Relaxed structures from a DFT study of Sn on S's site in MoS2 (R3m)

They can include metastable forms and reference structures, such as a clean host or a free molecule. Learned potentials proposed many of the starting structures, and made any amorphous part.

A periodic cell (Mo32S63Sn, charge -2), relaxed in r2SCAN+rVV10:
96
Lattice="-12.7017 0 0 -6.3508 -11 0 -6.3508 -3.6667 12.3898" pbc="T T T"
Mo -15.875 -11.001 0.006
Mo -12.701 -11.004 0.023
Mo -6.351 -10.999 0.004
Mo -7.939 -8.248 0.006
Mo -4.763 -8.247 0.006
Mo -15.881 -5.497 0.023
Mo -9.523 -5.498 0.023
Mo -6.351 -5.501 0.012
Mo -11.112 -2.751 0.006
Mo -1.59 -2.751 0.006
Mo -7.94 -2.749 0.012
Mo -4.763 -2.749 0.012
Mo -3.177 -0.001 0.006
S -15.872 -9.163 1.556
S -12.701 -9.158 1.557
S -9.531 -9.164 1.556
S -6.351 -9.168 1.561
S -14.282 -6.42 1.557
S -11.121 -6.42 1.557
S -7.937 -6.419 1.569
S -4.765 -6.419 1.569
S -12.702 -3.672 1.556
S -9.527 -3.664 1.568
S -6.351 -3.667 1.566
S -3.174 -3.663 1.568
S -11.115 -0.916 1.561
S -7.941 -0.917 1.568
S -4.76 -0.917 1.568
S -1.587 -0.916 1.561
S -15.862 -11.014 4.639
S -12.702 -11.003 4.644
S -9.541 -11.014 4.639
S -17.47 -8.228 4.639
S -14.291 -8.25 4.648
S -11.113 -8.25 4.648
S -7.933 -8.228 4.639
S -15.881 -5.497 4.644
S -12.702 -5.498 4.648
S -9.523 -5.497 4.644
S -6.351 -5.495 4.645
S -14.311 -2.755 4.639
S -11.093 -2.755 4.639
S -7.935 -2.751 4.646
S -4.767 -2.751 4.645
S -19.052 -10.999 4.701
Mo -17.431 -10.062 6.179
Mo -14.286 -10.088 6.197
Mo -11.118 -10.088 6.197
Mo -7.972 -10.063 6.179
Mo -15.88 -7.326 6.196
Mo -12.702 -7.333 6.199
Mo -9.524 -7.326 6.196
Mo -6.351 -7.322 6.202
Mo -14.296 -4.583 6.196
Mo -11.108 -4.584 6.196
Mo -7.935 -4.581 6.2
Mo -4.766 -4.581 6.2
Mo -12.702 -1.872 6.179
Mo -9.518 -1.837 6.202
Mo -6.351 -1.836 6.2
Mo -3.185 -1.838 6.203
S -14.293 -8.251 7.748
S -11.112 -8.251 7.748
S -12.702 -5.496 7.748
S -15.886 -11.001 7.756
S -12.702 -11.003 7.755
S -9.518 -11.001 7.757
S -17.471 -8.255 7.756
S -7.933 -8.255 7.756
S -15.882 -5.497 7.755
S -9.523 -5.497 7.755
S -6.351 -5.495 7.756
S -7.936 -2.751 7.756
S -4.767 -2.751 7.756
S -14.287 -2.741 7.756
S -11.117 -2.741 7.756
Sn -19.053 -10.999 8.274
S -22.233 -12.836 10.835
S -19.052 -12.839 10.826
S -15.872 -12.836 10.834
S -12.702 -12.831 10.841
S -20.646 -10.079 10.827
S -17.459 -10.08 10.827
S -14.29 -10.078 10.845
S -11.113 -10.078 10.845
S -19.053 -7.327 10.834
S -15.873 -7.336 10.845
S -12.702 -7.333 10.849
S -9.53 -7.336 10.845
S -17.463 -4.584 10.841
S -14.284 -4.585 10.845
S -11.118 -4.585 10.845
S -7.94 -4.584 10.841
Mo -20.636 -11.914 12.379
Mo -17.468 -11.914 12.379
Mo -19.052 -9.17 12.379

A periodic cell (Mo32S63Sn, atomic moments summing to 1.7 μB), relaxed in r2SCAN+rVV10:
96
Lattice="-12.7017 0 0 -6.3508 -11 0 -6.3508 -3.6667 12.3898" pbc="T T T"
Mo -14.291 -8.252 0.01
Mo -11.112 -8.253 0.01
Mo -17.465 -8.249 0.01
Mo -7.938 -8.25 0.01
Mo -12.702 -5.501 0.008
Mo -9.517 -5.497 0.03
Mo -6.351 -5.503 0.014
Mo -3.185 -5.496 0.03
Mo -14.292 -2.753 0.01
Mo -11.113 -2.753 0.009
Mo -7.94 -2.751 0.014
Mo -4.763 -2.751 0.014
Mo -12.702 -0.002 0.006
Mo -9.525 -0.003 0.011
Mo -6.351 -0.013 0.032
Mo -3.177 -0.003 0.011
S -15.878 -9.168 1.564
S -12.702 -9.166 1.572
S -9.526 -9.168 1.564
S -6.351 -9.17 1.562
S -14.288 -6.419 1.57
S -11.116 -6.419 1.57
S -7.933 -6.421 1.573
S -4.769 -6.421 1.573
S -12.702 -3.669 1.563
S -9.526 -3.662 1.573
S -6.351 -3.669 1.568
S -3.176 -3.662 1.573
S -11.116 -0.918 1.562
S -7.944 -0.923 1.574
S -4.758 -0.923 1.574
S -1.586 -0.918 1.562
S -19.052 -10.999 4.599
S -15.86 -11 4.606
S -12.702 -10.996 4.642
S -9.543 -11 4.606
S -17.458 -8.233 4.608
S -14.288 -8.248 4.648
S -11.116 -8.247 4.648
S -7.946 -8.233 4.608
S -15.876 -5.501 4.643
S -12.702 -5.503 4.647
S -9.528 -5.501 4.644
S -6.351 -5.496 4.641
S -14.3 -2.765 4.604
S -11.103 -2.765 4.605
S -7.935 -2.752 4.639
S -4.767 -2.752 4.639
Mo -17.465 -10.082 6.119
Mo -7.937 -10.084 6.119
Mo -12.702 -1.834 6.115
Mo -14.293 -10.084 6.193
Mo -11.11 -10.085 6.193
Mo -15.881 -7.334 6.195
Mo -12.702 -7.333 6.204
Mo -9.522 -7.335 6.195
Mo -6.35 -7.345 6.178
Mo -14.29 -4.58 6.193
Mo -11.115 -4.58 6.193
Mo -7.939 -4.583 6.196
Mo -4.763 -4.583 6.195
Mo -9.537 -1.827 6.174
Mo -6.351 -1.832 6.194
Mo -3.164 -1.827 6.174
S -15.92 -11.004 7.727
S -12.702 -11.001 7.749
S -9.482 -11.004 7.727
S -17.489 -8.286 7.729
S -7.914 -8.287 7.729
S -6.351 -5.51 7.742
S -14.27 -2.709 7.726
S -11.133 -2.709 7.726
S -7.949 -2.743 7.74
S -4.753 -2.743 7.739
S -14.295 -8.253 7.75
S -11.109 -8.253 7.75
S -15.878 -5.498 7.751
S -12.702 -5.493 7.75
S -9.526 -5.498 7.751
Sn -19.052 -11.006 8.436
S -22.23 -12.836 10.843
S -15.875 -12.837 10.843
S -12.702 -12.832 10.844
S -14.289 -10.08 10.849
S -11.115 -10.08 10.849
S -19.053 -7.332 10.843
S -15.873 -7.337 10.85
S -9.532 -7.337 10.85
S -17.462 -4.586 10.844
S -7.941 -4.586 10.844
S -19.053 -12.856 10.862
S -20.658 -10.076 10.86
S -17.447 -10.075 10.86
S -12.702 -7.335 10.85
S -14.285 -4.587 10.851
S -11.119 -4.587 10.851

A periodic cell (Mo32S63Sn, charge -1, atomic moments summing to 0.8 μB), relaxed in r2SCAN+rVV10:
96
Lattice="-12.7017 0 0 -6.3508 -11 0 -6.3508 -3.6667 12.3898" pbc="T T T"
Mo -17.464 -8.252 0.016
Mo -14.287 -8.253 0.009
Mo -11.115 -8.253 0.009
Mo -7.938 -8.252 0.016
Mo -15.884 -5.499 0.038
Mo -12.702 -5.506 0.009
Mo -9.519 -5.5 0.035
Mo -6.351 -5.504 0.024
Mo -14.291 -2.755 0.016
Mo -11.111 -2.755 0.015
Mo -7.938 -2.754 0.021
Mo -4.763 -2.754 0.024
Mo -12.701 -0.004 0.011
Mo -9.524 -0.005 0.015
Mo -6.35 -0.011 0.034
Mo -3.176 -0.005 0.015
S -15.875 -9.17 1.567
S -12.702 -9.166 1.573
S -9.527 -9.17 1.568
S -6.35 -9.173 1.569
S -14.285 -6.423 1.574
S -11.118 -6.422 1.573
S -7.935 -6.424 1.58
S -4.768 -6.425 1.582
S -12.701 -3.672 1.567
S -9.527 -3.664 1.579
S -6.351 -3.67 1.578
S -3.174 -3.663 1.582
S -11.115 -0.919 1.568
S -7.943 -0.922 1.578
S -4.758 -0.921 1.579
S -1.585 -0.919 1.568
S -19.058 -10.998 4.633
S -15.846 -11.015 4.6
S -12.703 -11.008 4.628
S -9.558 -11.014 4.609
S -17.468 -8.247 4.622
S -14.293 -8.248 4.641
S -11.122 -8.246 4.636
S -7.943 -8.232 4.616
S -15.875 -5.504 4.645
S -12.706 -5.495 4.645
S -9.527 -5.502 4.636
S -6.347 -5.507 4.64
S -14.296 -2.753 4.619
S -11.098 -2.764 4.605
S -7.925 -2.765 4.627
S -4.764 -2.762 4.635
Mo -17.43 -10.12 6.132
Mo -7.98 -10.082 6.137
Mo -12.673 -1.834 6.134
Mo -9.533 -12.822 6.181
Mo -14.285 -10.092 6.181
Mo -11.124 -10.088 6.179
Mo -15.883 -7.341 6.193
Mo -12.705 -7.331 6.194
Mo -9.529 -7.333 6.184
Mo -6.359 -7.345 6.183
Mo -17.465 -4.589 6.196
Mo -14.291 -4.576 6.195
Mo -11.109 -4.58 6.188
Mo -7.936 -4.59 6.19
Mo -9.513 -1.834 6.171
Mo -6.348 -1.841 6.185
S -15.886 -11.019 7.731
S -12.702 -11.008 7.741
S -9.52 -10.999 7.734
S -17.486 -8.304 7.727
S -14.294 -8.258 7.742
S -11.115 -8.254 7.738
S -7.937 -8.279 7.734
S -12.701 -5.491 7.745
S -9.525 -5.501 7.745
S -6.352 -5.514 7.743
S -7.937 -2.754 7.737
S -14.267 -2.701 7.725
S -11.109 -2.717 7.729
S -4.759 -2.75 7.741
S -15.878 -5.503 7.751
Sn -19.072 -10.956 8.332
S -22.23 -12.838 10.847
S -15.874 -12.839 10.847
S -12.701 -12.834 10.849
S -19.053 -7.334 10.847
S -17.462 -4.588 10.849
S -7.941 -4.589 10.849
S -19.052 -12.851 10.853
S -20.658 -10.077 10.857
S -17.451 -10.081 10.855
S -14.289 -10.081 10.857
S -11.114 -10.08 10.859
S -15.872 -7.34 10.855
S -12.701 -7.337 10.858
S -9.532 -7.339 10.857
S -14.283 -4.589 10.855
S -11.118 -4.59 10.855

A periodic cell (Mo32S63Sn, charge +1, atomic moments summing to 0.8 μB), relaxed in r2SCAN+rVV10:
96
Lattice="-12.7017 0 0 -6.3508 -11 0 -6.3508 -3.6667 12.3898" pbc="T T T"
Mo -17.466 -8.254 0.013
Mo -14.292 -8.255 0.015
Mo -11.112 -8.255 0.013
Mo -7.939 -8.253 0.013
Mo -12.702 -5.503 0.015
Mo -9.517 -5.498 0.019
Mo -6.351 -5.504 0.011
Mo -3.184 -5.499 0.019
Mo -14.29 -2.754 0.011
Mo -11.114 -2.754 0.011
Mo -7.939 -2.754 0.009
Mo -4.763 -2.754 0.009
Mo -12.702 -0.004 0.011
Mo -9.527 -0.004 0.011
Mo -6.351 -0.013 0.015
Mo -3.176 -0.004 0.011
S -15.878 -9.172 1.568
S -12.701 -9.174 1.568
S -9.525 -9.172 1.567
S -6.352 -9.172 1.567
S -14.291 -6.42 1.572
S -11.111 -6.42 1.571
S -7.934 -6.42 1.571
S -4.767 -6.42 1.571
S -12.702 -3.669 1.567
S -9.523 -3.667 1.569
S -6.351 -3.67 1.566
S -3.178 -3.667 1.569
S -11.114 -0.921 1.565
S -7.939 -0.925 1.567
S -4.763 -0.924 1.567
S -1.588 -0.92 1.566
S -19.05 -10.999 4.621
S -15.862 -10.996 4.61
S -12.701 -10.995 4.64
S -9.542 -10.996 4.605
S -17.457 -8.241 4.613
S -14.285 -8.247 4.643
S -11.114 -8.247 4.645
S -7.946 -8.242 4.615
S -15.873 -5.501 4.639
S -12.699 -5.501 4.646
S -9.531 -5.502 4.644
S -6.352 -5.5 4.642
S -14.292 -2.762 4.608
S -11.112 -2.76 4.615
S -7.939 -2.752 4.642
S -4.765 -2.752 4.636
Mo -17.453 -10.086 6.141
Mo -7.95 -10.097 6.135
Mo -12.71 -1.833 6.135
Mo -15.89 -12.821 6.182
Mo -12.701 -12.83 6.191
Mo -9.514 -12.825 6.176
Mo -14.291 -10.083 6.191
Mo -11.111 -10.083 6.191
Mo -19.05 -7.349 6.183
Mo -15.877 -7.334 6.191
Mo -12.701 -7.332 6.202
Mo -9.525 -7.336 6.197
Mo -17.463 -4.584 6.192
Mo -14.289 -4.579 6.192
Mo -11.115 -4.579 6.198
Mo -7.941 -4.585 6.195
S -15.9 -11.002 7.737
S -12.701 -10.999 7.747
S -9.5 -11.008 7.735
S -17.478 -8.277 7.732
S -14.292 -8.251 7.748
S -7.916 -8.29 7.729
S -15.876 -5.499 7.746
S -6.349 -5.509 7.74
S -14.281 -2.719 7.733
S -11.131 -2.711 7.733
S -7.946 -2.744 7.738
S -4.754 -2.745 7.737
S -11.112 -8.252 7.75
S -12.703 -5.496 7.75
S -9.526 -5.5 7.751
Sn -19.044 -10.978 8.474
S -22.232 -12.839 10.849
S -15.873 -12.839 10.848
S -12.702 -12.837 10.849
S -19.053 -7.335 10.848
S -15.875 -7.336 10.849
S -12.701 -7.338 10.846
S -9.527 -7.337 10.85
S -17.465 -4.588 10.848
S -14.291 -4.59 10.848
S -11.113 -4.59 10.848
S -7.938 -4.588 10.848
S -19.053 -12.837 10.859
S -20.644 -10.086 10.864
S -17.459 -10.084 10.863
S -14.286 -10.086 10.851
S -11.116 -10.087 10.851

A periodic cell (Mo16S31Sn, charge +2), relaxed in HSE06:
48
Lattice="6.3508 -3.6667 -6.1949 0 7.3333 -6.1949 6.3508 3.6667 6.1949" pbc="T T T"
Mo 6.352 3.66 -12.368
S 6.352 3.665 -7.858
S 6.352 -1.847 -7.719
S 1.584 6.42 -7.716
S 11.119 6.419 -7.716
Mo 6.356 1.846 -6.341
Mo 4.809 4.567 -6.314
Mo 7.897 4.565 -6.314
Mo 4.774 -0.914 -6.19
Mo 7.932 -0.915 -6.189
Mo 3.227 1.866 -6.232
Mo 9.481 1.864 -6.23
Mo 1.604 4.581 -6.199
Mo 11.101 4.581 -6.197
Mo 3.184 7.317 -6.183
Mo 6.352 7.285 -6.216
Mo 9.521 7.317 -6.182
S 4.819 1.003 -4.715
S 7.889 1.002 -4.713
S 3.264 3.663 -4.698
S 9.441 3.661 -4.696
S 4.817 6.342 -4.69
S 7.887 6.341 -4.69
S 6.352 -1.829 -4.65
S 1.597 6.403 -4.648
S 11.108 6.404 -4.646
Sn 6.362 3.722 -3.733
S 4.739 -0.915 -1.582
S 7.964 -0.916 -1.581
S 1.584 4.544 -1.602
S 11.123 4.545 -1.602
S 3.179 7.348 -1.596
S 9.526 7.351 -1.598
S 3.16 1.818 -1.523
S 6.351 1.823 -1.505
S 9.544 1.817 -1.523
S 4.74 4.585 -1.516
S 7.963 4.585 -1.517
S 6.351 7.347 -1.536
Mo 4.754 2.745 0.007
Mo 7.952 2.745 0.006
Mo 6.353 5.513 -0.003
S 3.175 1.834 1.543
S 6.353 1.81 1.525
S 9.53 1.835 1.542
S 4.737 4.608 1.516
S 7.971 4.609 1.514
S 6.353 7.331 1.533

A periodic cell (Mo16S31Sn, charge +1, net moment 1 μB), relaxed in HSE06:
48
Lattice="6.3508 -3.6667 -6.1949 0 7.3333 -6.1949 6.3508 3.6667 6.1949" pbc="T T T"
Mo 6.353 3.666 -12.378
S 6.352 3.676 -7.787
S 6.352 -1.836 -7.721
S 1.586 6.426 -7.726
S 11.117 6.425 -7.725
Mo 6.358 1.837 -6.306
Mo 4.747 4.564 -6.277
Mo 7.958 4.557 -6.277
Mo 4.771 -0.912 -6.192
Mo 7.936 -0.912 -6.192
Mo 3.203 1.853 -6.225
Mo 9.506 1.851 -6.224
Mo 3.177 7.325 -6.19
Mo 6.352 7.305 -6.198
Mo 9.528 7.324 -6.188
S 6.353 -1.827 -4.653
S 4.798 0.987 -4.697
S 7.913 0.984 -4.696
S 3.206 3.655 -4.681
S 9.5 3.652 -4.679
S 1.591 6.405 -4.658
S 4.791 6.361 -4.678
S 7.912 6.356 -4.678
S 11.114 6.405 -4.656
Sn 6.351 3.705 -3.892
S 4.756 -0.903 -1.562
S 7.949 -0.906 -1.56
S 1.591 4.558 -1.588
S 11.115 4.559 -1.587
S 3.194 7.335 -1.59
S 6.352 7.342 -1.552
S 9.511 7.336 -1.591
S 3.162 1.823 -1.53
S 6.353 1.827 -1.518
S 9.543 1.822 -1.528
S 4.752 4.576 -1.536
S 7.952 4.575 -1.537
Mo 4.759 2.745 -0.002
Mo 7.948 2.744 -0.001
Mo 6.353 5.506 -0.018
Mo 4.763 8.246 -0.014
Mo 7.943 8.246 -0.015
S 3.178 1.836 1.539
S 6.353 1.825 1.528
S 9.528 1.836 1.541
S 4.753 4.598 1.513
S 7.954 4.599 1.512
S 6.353 7.329 1.521

A periodic cell (Mo16S31Sn, net moment 2 μB), relaxed in HSE06:
48
Lattice="6.3508 -3.6667 -6.1949 0 7.3333 -6.1949 6.3508 3.6667 6.1949" pbc="T T T"
S 6.353 3.671 -7.767
S 6.353 -1.837 -7.731
S 1.59 6.418 -7.729
S 11.113 6.418 -7.729
Mo 6.355 1.817 -6.284
Mo 4.763 4.589 -6.267
Mo 7.943 4.588 -6.266
Mo 4.766 -0.914 -6.202
Mo 3.199 1.842 -6.207
Mo 9.51 1.84 -6.206
Mo 0.002 7.33 -6.195
Mo 3.183 7.329 -6.197
Mo 6.353 7.318 -6.195
Mo 9.522 7.329 -6.197
S 6.353 -1.831 -4.666
S 4.79 0.953 -4.683
S 7.917 0.953 -4.682
S 3.215 3.664 -4.676
S 9.491 3.663 -4.675
S 1.593 6.409 -4.665
S 4.786 6.385 -4.671
S 7.919 6.384 -4.671
S 11.112 6.409 -4.664
Sn 6.353 3.65 -3.971
S 4.763 -0.9 -1.565
S 7.941 -0.9 -1.564
S 1.603 4.565 -1.578
S 11.103 4.566 -1.578
S 3.186 7.327 -1.571
S 9.519 7.329 -1.572
S 3.169 1.827 -1.539
S 6.352 1.825 -1.526
S 9.536 1.827 -1.539
S 4.749 4.585 -1.535
S 7.954 4.585 -1.537
S 6.352 7.342 -1.547
Mo 4.763 2.75 -0.009
Mo 7.943 2.75 -0.01
Mo 1.589 2.752 -0.006
Mo 6.353 5.503 -0.017
Mo 4.76 8.245 -0.011
Mo 7.946 8.245 -0.012
S 3.18 1.836 1.531
S 6.353 1.833 1.527
S 9.526 1.837 1.531
S 4.761 4.592 1.519
S 7.946 4.592 1.518
S 6.353 7.329 1.524

A periodic cell (Mo16S31Sn, charge -1, net moment 1 μB), relaxed in HSE06:
48
Lattice="6.3508 -3.6667 -6.1949 0 7.3333 -6.1949 6.3508 3.6667 6.1949" pbc="T T T"
S 6.352 3.67 -7.659
Mo 6.353 1.775 -6.223
Mo 4.713 4.605 -6.203
Mo 7.994 4.604 -6.206
S 6.353 -1.833 -4.68
S 4.757 0.912 -4.67
S 7.949 0.913 -4.669
S 3.16 3.658 -4.661
S 9.545 3.658 -4.661
S 1.588 6.413 -4.678
S 4.764 6.427 -4.654
S 7.942 6.426 -4.655
S 11.118 6.413 -4.678
Sn 6.355 3.676 -4.177
S 3.177 1.83 -1.551
S 6.352 1.835 -1.553
S 9.528 1.83 -1.552
S 1.607 4.577 -1.555
S 4.767 4.576 -1.558
S 7.937 4.576 -1.559
S 11.098 4.576 -1.556
S 6.352 7.338 -1.558
S 1.593 -0.915 -1.545
S 4.772 -0.902 -1.541
S 7.932 -0.901 -1.542
S 11.112 -0.915 -1.545
S 0.002 1.834 -1.547
S 3.19 7.319 -1.549
S 9.516 7.32 -1.549
Mo 3.181 0.006 -0.011
Mo 6.353 0.009 0.004
Mo 9.526 0.006 -0.012
Mo 1.598 2.746 -0.016
Mo 7.936 2.75 -0.021
Mo 11.108 2.746 -0.016
Mo 4.77 2.75 -0.021
Mo 3.188 5.495 -0.01
Mo 6.353 5.497 -0.027
Mo 9.52 5.496 -0.011
Mo 4.774 8.243 -0.019
Mo 7.932 8.243 -0.019
S 3.184 1.837 1.524
S 6.353 1.844 1.525
S 9.521 1.837 1.523
S 4.776 4.581 1.516
S 7.931 4.581 1.515
S 6.353 7.326 1.517
Mo 6.353 3.665 6.179

A periodic cell (Mo16S31Sn, charge -2), relaxed in HSE06:
48
Lattice="6.3508 -3.6667 -6.1949 0 7.3333 -6.1949 6.3508 3.6667 6.1949" pbc="T T T"
S 6.352 -1.832 -7.739
S 6.353 3.668 -7.685
S 1.594 6.414 -7.739
S 11.11 6.414 -7.739
Mo 3.178 1.826 -6.188
Mo 6.353 1.785 -6.231
Mo 4.727 4.608 -6.228
Mo 7.979 4.607 -6.227
S 6.353 -1.835 -4.681
S 4.771 0.917 -4.664
S 7.934 0.917 -4.664
S 3.186 3.669 -4.664
S 9.52 3.669 -4.663
S 1.592 6.413 -4.681
S 4.766 6.415 -4.661
S 7.939 6.414 -4.66
S 11.114 6.413 -4.68
Sn 6.351 3.662 -4.144
S 3.18 1.834 -1.555
S 6.353 1.825 -1.553
S 9.525 1.834 -1.554
S 1.612 4.578 -1.554
S 4.755 4.588 -1.552
S 7.95 4.587 -1.553
S 11.092 4.578 -1.555
S 6.352 7.336 -1.555
S 4.779 -0.892 -1.549
S 7.926 -0.892 -1.548
S 3.189 7.31 -1.544
S 9.515 7.31 -1.546
Mo 3.183 0.007 -0.015
Mo 6.353 0.01 0.011
Mo 9.524 0.006 -0.014
Mo 1.598 2.747 -0.015
Mo 11.108 2.747 -0.015
Mo 4.773 2.752 -0.025
Mo 7.933 2.752 -0.025
Mo 3.18 5.492 0.008
Mo 6.353 5.493 -0.028
Mo 4.769 8.241 -0.016
Mo 7.937 8.241 -0.017
S 3.187 1.837 1.522
S 6.353 1.847 1.526
S 9.519 1.837 1.522
S 4.777 4.578 1.521
S 7.93 4.578 1.52
S 6.353 7.321 1.519
Mo 6.353 3.663 6.178

A periodic cell (Mo16S31Sn, charge +4), relaxed in HSE06:
48
Lattice="6.3508 -3.6667 -6.1949 0 7.3333 -6.1949 6.3508 3.6667 6.1949" pbc="T T T"
Mo 6.354 3.662 -12.361
S 4.805 0.886 -7.778
S 3.18 3.723 -7.779
S 6.353 3.665 -7.771
S 9.527 3.723 -7.781
S 4.723 6.399 -7.77
S 6.354 -1.85 -7.719
S 1.578 6.426 -7.72
S 11.13 6.427 -7.721
Mo 6.353 1.838 -6.265
Mo 3.23 1.858 -6.269
Mo 9.474 1.859 -6.269
Mo 4.782 4.572 -6.257
Mo 7.929 4.574 -6.261
Mo 6.354 7.275 -6.257
Mo 1.596 4.588 -6.193
Mo 11.111 4.589 -6.194
Mo 3.174 7.322 -6.183
Mo 9.534 7.323 -6.186
S 4.781 0.969 -4.706
S 7.924 0.969 -4.706
S 3.223 3.646 -4.697
S 9.483 3.649 -4.7
S 4.809 6.374 -4.688
S 7.9 6.373 -4.691
S 6.352 -1.831 -4.649
S 1.592 6.41 -4.64
S 11.115 6.411 -4.641
Sn 6.33 3.74 -3.595
S 7.984 -0.933 -1.578
S 6.352 1.849 -1.552
S 1.551 4.553 -1.582
S 4.789 4.568 -1.551
S 7.915 4.568 -1.555
S 3.152 1.806 -1.542
S 9.555 1.808 -1.544
S 6.354 7.372 -1.539
Mo 1.591 2.74 -0.003
Mo 4.754 2.736 -0.022
Mo 7.953 2.737 -0.025
Mo 11.116 2.74 -0.003
Mo 6.354 5.514 -0.024
S 3.18 1.834 1.533
S 6.354 1.8 1.485
S 9.526 1.835 1.53
S 4.731 4.599 1.481
S 7.974 4.598 1.482
S 6.353 7.329 1.528

A periodic cell (Mo16S31Sn, charge +3, net moment 1 μB), relaxed in HSE06:
48
Lattice="6.3508 -3.6667 -6.1949 0 7.3333 -6.1949 6.3508 3.6667 6.1949" pbc="T T T"
Mo 6.353 3.662 -12.364
S 6.352 3.666 -7.82
S 6.352 -1.849 -7.719
S 1.58 6.425 -7.719
S 11.124 6.424 -7.719
Mo 6.355 1.842 -6.306
Mo 3.23 1.863 -6.25
Mo 4.794 4.569 -6.289
Mo 7.913 4.568 -6.291
Mo 4.772 -0.92 -6.192
Mo 7.934 -0.92 -6.191
Mo 9.478 1.861 -6.249
Mo 1.599 4.585 -6.199
Mo 11.107 4.586 -6.198
Mo 3.177 7.32 -6.182
Mo 6.353 7.279 -6.232
Mo 9.528 7.319 -6.182
S 4.802 0.989 -4.708
S 7.906 0.989 -4.707
S 3.241 3.657 -4.699
S 9.464 3.655 -4.698
S 4.811 6.355 -4.688
S 7.894 6.354 -4.688
S 6.352 -1.831 -4.646
S 1.593 6.406 -4.644
S 11.112 6.406 -4.643
Sn 6.361 3.735 -3.697
S 4.731 -0.921 -1.578
S 7.974 -0.921 -1.579
S 1.569 4.546 -1.594
S 11.137 4.546 -1.594
S 3.18 7.367 -1.595
S 9.525 7.369 -1.595
S 3.156 1.813 -1.53
S 6.352 1.833 -1.52
S 9.549 1.813 -1.53
S 4.763 4.574 -1.532
S 7.94 4.575 -1.531
S 6.352 7.357 -1.54
Mo 4.753 2.74 -0.004
Mo 7.953 2.74 -0.004
Mo 6.353 5.513 -0.013
S 3.176 1.835 1.54
S 6.353 1.805 1.51
S 9.529 1.835 1.539
S 4.734 4.605 1.501
S 7.973 4.605 1.5
S 6.353 7.33 1.529

A periodic cell (Mo16S31Sn), relaxed in HSE06:
48
Lattice="6.3508 -3.6667 -6.1949 0 7.3333 -6.1949 6.3508 3.6667 6.1949" pbc="T T T"
S 6.353 -1.826 -7.731
S 6.353 3.687 -7.72
S 4.768 6.41 -7.72
S 7.936 6.409 -7.719
Mo 6.353 1.829 -6.289
Mo 4.762 -0.905 -6.2
Mo 4.715 4.541 -6.214
Mo 7.992 4.54 -6.214
Mo 3.181 7.33 -6.19
Mo 6.353 7.32 -6.176
Mo 9.525 7.33 -6.19
S 6.352 -1.82 -4.673
S 4.777 0.976 -4.697
S 7.928 0.978 -4.697
S 3.16 3.646 -4.656
S 9.546 3.646 -4.655
S 1.587 6.408 -4.671
S 4.775 6.374 -4.66
S 7.93 6.373 -4.659
S 11.12 6.408 -4.669
Sn 6.357 3.692 -4.04
S 1.599 4.574 -1.577
S 4.756 4.569 -1.559
S 7.948 4.57 -1.561
S 11.105 4.573 -1.579
S 3.191 7.326 -1.572
S 6.352 7.34 -1.567
S 9.515 7.327 -1.573
S 1.593 -0.907 -1.537
S 11.111 -0.907 -1.537
S 3.166 1.824 -1.537
S 6.352 1.832 -1.536
S 9.538 1.823 -1.537
Mo 0.002 0.002 -0.002
Mo 4.768 2.749 -0.017
Mo 7.938 2.749 -0.018
Mo 1.592 2.762 -0.005
Mo 3.181 5.519 -0.024
Mo 6.353 5.501 -0.038
Mo 9.528 5.52 -0.026
Mo 4.774 8.242 -0.024
Mo 7.933 8.241 -0.025
S 3.182 1.844 1.531
S 6.353 1.843 1.53
S 9.523 1.844 1.531
S 4.771 4.594 1.507
S 7.937 4.594 1.505
S 6.353 7.326 1.51

A periodic cell (Mo16S31Sn, charge +2, net moment 2 μB), relaxed in HSE06:
48
Lattice="6.3508 -3.6667 -6.1949 0 7.3333 -6.1949 6.3508 3.6667 6.1949" pbc="T T T"
Mo 6.353 3.664 -12.376
S 6.352 3.673 -7.761
S 6.352 -1.839 -7.721
Mo 6.355 1.848 -6.267
Mo 4.741 4.558 -6.259
Mo 7.964 4.554 -6.259
Mo 4.771 -0.916 -6.189
Mo 7.936 -0.916 -6.19
Mo 3.205 1.858 -6.24
Mo 9.502 1.857 -6.24
Mo 3.175 7.322 -6.19
Mo 6.353 7.299 -6.21
Mo 9.531 7.322 -6.189
S 6.353 -1.832 -4.651
S 4.782 0.979 -4.697
S 7.926 0.977 -4.697
S 9.517 3.649 -4.678
S 3.188 3.651 -4.679
S 1.589 6.404 -4.657
S 4.793 6.367 -4.673
S 7.911 6.364 -4.674
S 11.117 6.404 -4.656
Sn 6.353 3.757 -3.849
S 4.75 -0.914 -1.559
S 7.955 -0.916 -1.557
S 1.567 4.561 -1.574
S 11.139 4.561 -1.573
S 3.19 7.35 -1.593
S 6.353 7.349 -1.558
S 9.515 7.35 -1.593
S 1.583 -0.908 -1.534
S 11.121 -0.908 -1.533
S 3.156 1.817 -1.534
S 6.353 1.833 -1.533
S 9.549 1.816 -1.532
S 4.768 4.569 -1.548
S 7.937 4.568 -1.548
Mo 4.758 2.741 -0.012
Mo 7.948 2.741 -0.011
Mo 6.353 5.508 -0.027
Mo 4.767 8.245 -0.017
Mo 7.94 8.245 -0.018
S 3.18 1.833 1.534
S 6.353 1.822 1.514
S 9.525 1.833 1.535
S 4.749 4.597 1.499
S 7.956 4.597 1.499
S 6.353 7.327 1.518
